Relaxed structures: TaNbCN

The Nb and Ta atoms of TaNbCN were arranged in different patterns on the sites that they share. All patterns used one cell of 16 atoms with 8 of these sites, and the atoms and the lattice relaxed.

TaNbCN (Cm), Cm order with 75% unlike pairs, relaxed in PBE (VASP):
{"group": "Cm", "cell": {"a": 7.741, "b": 3.007, "c": 5.203, "beta": 132.07}, "sites": [["C", "2a", 0.0007, 0, 0.6717], ["N", "2a", 0.4991, 0, 0.1614], ["Nb", "2a", 0.2512, 0, 0.5835], ["Ta", "2a", 0.249, 0.5, 0.0833]]}

TaNbCN (Cm), Cm order with 62% unlike pairs, relaxed in PBE (VASP):
{"group": "Cm", "cell": {"a": 6.017, "b": 11.493, "c": 6.008, "beta": 120.02}, "sites": [["C", "2a", 0.1626, 0.5, 0.3281], ["C", "2a", 0.1675, 0, 0.3308], ["C", "4b", 0.1648, 0.2498, 0.8294], ["N", "2a", 0.1647, 0.5, 0.8361], ["N", "2a", 0.174, 0, 0.8402], ["N", "4b", 0.1692, 0.2499, 0.3381], ["Nb", "4b", 0.3329, 0.3749, 0.6667], ["Nb", "4b", 0.3332, 0.3759, 0.167], ["Ta", "4b", 0.3346, 0.1248, 0.1675], ["Ta", "4b", 0.3349, 0.126, 0.6677]]}

TaNbCN (Pmm2), relaxed in PBE (VASP):
{"group": "Pmm2", "cell": {"a": 3.007, "b": 5.747, "c": 5.205}, "sites": [["C", "1a", 0, 0, 0.6678], ["C", "1d", 0.5, 0.5, 0.1732], ["N", "1b", 0, 0.5, 0.659], ["N", "1c", 0.5, 0, 0.1646], ["Nb", "2h", 0.5, 0.249, 0.8324], ["Ta", "2g", 0, 0.2513, 0.3333]]}

TaNbCN (Pmn21), relaxed in PBE (VASP):
{"group": "Pmn2_1", "cell": {"a": 3.008, "b": 5.747, "c": 5.203}, "sites": [["C", "2a", 0, 0.7493, 0.3295], ["N", "2a", 0, 0.2514, 0.3381], ["Nb", "2a", 0, 0.0007, 0.6672], ["Ta", "2a", 0, 0.4985, 0.6672]]}
